Zr6CuGa2 (P-62m)

Zr6CuGa2 was built from Sc6NiGa2 (P-62m) by replacing Ni by Cu, then replacing Sc by Zr.

VASP relaxed the cell in r2SCAN, with PBE PAW potentials (Cu, Ga_d, Zr_sv), a 500 eV cutoff, Gaussian smearing of 0.1 eV. That geometry also served for revTPSS (VASP). A copy was also relaxed with PBEsol (GPAW) and the machine-learned potential MACE-MPA-0.

Computing times, on virtual CPUs of a shared AMD EPYC server
Method | k-points | One run
r2SCAN (VASP) | 5×5×10 | not given
r2SCAN (GPAW) | 5×5×10 | 5.4 min on 8 CPUs
PBEsol (GPAW) | 5×5×10 | 2.6 min on 4 CPUs
MS1 (VASP) | 5×5×10 | not given
revTPSS (VASP) | 5×5×10 | not given
MACE-MPA-0 | n/a | under 1 s on 1 CPU
One run is the wall time to compute the 9-atom cell from scratch, at fixed geometry with those k-points, plus any analysis of its bands, orbitals and charges, which differs between methods.

The density of states is a broadened average over interpolated bands, and can be 20% or more from the value at the Fermi level itself.

The crystal is hexagonal (P-62m). Its primitive cell in POSCAR format:
Zr6CuGa2
1.0
7.8177 0 0
-3.9089 6.7703 0
0 0 3.4373
Zr Cu Ga
6 1 2
Direct
0.403 0 0
0.597 0.597 0
0 0.403 0
0.7391 0 0.5
0.2609 0.2609 0.5
0 0.7391 0.5
0 0 0
0.3333 0.6667 0.5
0.6667 0.3333 0.5

At 0 K, MACE-MPA-0 finds no imaginary vibration in a supercell of 36 atoms.

Formation energy (eV/atom): r2SCAN gives −0.365, PBEsol gives −0.347, MACE-MPA-0 gives −0.345
Volume per atom (Å³): r2SCAN gives 20.21, PBEsol gives 19.52, MACE-MPA-0 gives 19.86
Bulk modulus (GPa): MACE-MPA-0 gives 106
Density of states at E_F (states/eV per atom): r2SCAN gives 1.06, PBEsol gives 1.12, revTPSS gives 1.16

It has no band gap in r2SCAN, and the states at the Fermi level are mainly Zr d.